Relaxed structures: Pb4SSe2Te

In Pb4SSe2Te, every Pb atom was replaced by Cd, Sn or Hg. Each began in the structure of Pb4SSe2Te, and the atoms and the lattice relaxed within its symmetry.

Pb4SSe2Te (P2/m), relaxed in LDA (VASP):
{"group": "P2/m", "cell": {"a": 7.463, "b": 4.311, "c": 7.466, "beta": 109.5}, "sites": [["Pb", "2m", 0.2618, 0, 0.7512], ["Pb", "2n", 0.2653, 0.5, 0.2573], ["S", "1e", 0.5, 0.5, 0], ["Se", "1f", 0, 0.5, 0.5], ["Se", "1g", 0.5, 0, 0.5], ["Te", "1a", 0, 0, 0]]}

Pb4SSe2Te (P2/m), relaxed in HISS (our DFT code):
{"group": "P2/m", "cell": {"a": 7.586, "b": 4.381, "c": 7.589, "beta": 109.5}, "sites": [["Pb", "2m", 0.2492, 0, 0.7395], ["Pb", "2n", 0.2565, 0.5, 0.2644], ["S", "1f", 0, 0.5, 0.5], ["Se", "1e", 0.5, 0.5, 0], ["Se", "1g", 0.5, 0, 0.5], ["Te", "1a", 0, 0, 0]]}

Cd4SSe2Te (P2/m), unstable to distortion according to a learned potential, relaxed in HSE06 (our DFT code):
{"group": "P2/m", "cell": {"a": 7.021, "b": 4.058, "c": 7.022, "beta": 109.3}, "sites": [["Cd", "2m", 0.249, 0, 0.7397], ["Cd", "2n", 0.2566, 0.5, 0.2637], ["S", "1f", 0, 0.5, 0.5], ["Se", "1e", 0.5, 0.5, 0], ["Se", "1g", 0.5, 0, 0.5], ["Te", "1a", 0, 0, 0]]}

Cd4SSe2Te (P2/m), unstable to distortion according to a learned potential, relaxed in HISS (our DFT code):
{"group": "P2/m", "cell": {"a": 6.994, "b": 4.046, "c": 6.995, "beta": 109.29}, "sites": [["Cd", "2m", 0.2492, 0, 0.7399], ["Cd", "2n", 0.2563, 0.5, 0.2636], ["S", "1f", 0, 0.5, 0.5], ["Se", "1e", 0.5, 0.5, 0], ["Se", "1g", 0.5, 0, 0.5], ["Te", "1a", 0, 0, 0]]}

Sn4SSe2Te (P2/m), unstable to distortion according to a learned potential, relaxed in LDA (VASP):
{"group": "P2/m", "cell": {"a": 7.272, "b": 4.21, "c": 7.29, "beta": 109.55}, "sites": [["S", "1e", 0.5, 0.5, 0], ["Se", "1f", 0, 0.5, 0.5], ["Se", "1g", 0.5, 0, 0.5], ["Sn", "2m", 0.2625, 0, 0.7516], ["Sn", "2n", 0.2656, 0.5, 0.2575], ["Te", "1a", 0, 0, 0]]}

Sn4SSe2Te (P2/m), unstable to distortion according to a learned potential, relaxed in HSE06 (our DFT code):
{"group": "P2/m", "cell": {"a": 7.416, "b": 4.285, "c": 7.424, "beta": 109.51}, "sites": [["S", "1e", 0.5, 0.5, 0], ["Se", "1f", 0, 0.5, 0.5], ["Se", "1g", 0.5, 0, 0.5], ["Sn", "2m", 0.2612, 0, 0.751], ["Sn", "2n", 0.2651, 0.5, 0.2565], ["Te", "1a", 0, 0, 0]]}

Sn4SSe2Te (P2/m), unstable to distortion according to a learned potential, relaxed in HISS (our DFT code):
{"group": "P2/m", "cell": {"a": 7.404, "b": 4.279, "c": 7.409, "beta": 109.53}, "sites": [["S", "1e", 0.5, 0.5, 0], ["Se", "1f", 0, 0.5, 0.5], ["Se", "1g", 0.5, 0, 0.5], ["Sn", "2m", 0.2607, 0, 0.7507], ["Sn", "2n", 0.2651, 0.5, 0.2562], ["Te", "1a", 0, 0, 0]]}

Hg4SSe2Te (P2/m), unstable to distortion according to a learned potential, relaxed in PBEsol (our DFT code):
{"group": "P2/m", "cell": {"a": 6.98, "b": 4.03, "c": 7.014, "beta": 109.29}, "sites": [["Hg", "2m", 0.2483, 0, 0.7391], ["Hg", "2n", 0.2561, 0.5, 0.2633], ["S", "1f", 0, 0.5, 0.5], ["Se", "1e", 0.5, 0.5, 0], ["Se", "1g", 0.5, 0, 0.5], ["Te", "1a", 0, 0, 0]]}

Hg4SSe2Te (P2/m), unstable to distortion according to a learned potential, relaxed in HSE06 (our DFT code):
{"group": "P2/m", "cell": {"a": 7.058, "b": 4.069, "c": 7.095, "beta": 109.43}, "sites": [["Hg", "2m", 0.2483, 0, 0.7396], ["Hg", "2n", 0.2565, 0.5, 0.2633], ["S", "1f", 0, 0.5, 0.5], ["Se", "1e", 0.5, 0.5, 0], ["Se", "1g", 0.5, 0, 0.5], ["Te", "1a", 0, 0, 0]]}

Hg4SSe2Te (P2/m), unstable to distortion according to a learned potential, relaxed in HISS (our DFT code):
{"group": "P2/m", "cell": {"a": 7.042, "b": 4.051, "c": 7.069, "beta": 109.58}, "sites": [["Hg", "2m", 0.2482, 0, 0.7398], ["Hg", "2n", 0.2567, 0.5, 0.2633], ["S", "1f", 0, 0.5, 0.5], ["Se", "1e", 0.5, 0.5, 0], ["Se", "1g", 0.5, 0, 0.5], ["Te", "1a", 0, 0, 0]]}

Sn4SSe2Te (P2/m), held on the lattice of Pb4SSe2Te, relaxed in HSE06 (our DFT code):
{"group": "P2/m", "cell": {"a": 7.611, "b": 4.395, "c": 7.612, "beta": 109.49}, "sites": [["S", "1f", 0, 0.5, 0.5], ["Se", "1e", 0.5, 0.5, 0], ["Se", "1g", 0.5, 0, 0.5], ["Sn", "2m", 0.2511, 0, 0.7413], ["Sn", "2n", 0.2543, 0.5, 0.2666], ["Te", "1a", 0, 0, 0]]}

Sn4SSe2Te (P2/m), held on the lattice of Pb4SSe2Te, relaxed in HISS (our DFT code):
{"group": "P2/m", "cell": {"a": 7.588, "b": 4.381, "c": 7.588, "beta": 109.49}, "sites": [["S", "1f", 0, 0.5, 0.5], ["Se", "1e", 0.5, 0.5, 0], ["Se", "1g", 0.5, 0, 0.5], ["Sn", "2m", 0.2521, 0, 0.7425], ["Sn", "2n", 0.2532, 0.5, 0.2673], ["Te", "1a", 0, 0, 0]]}
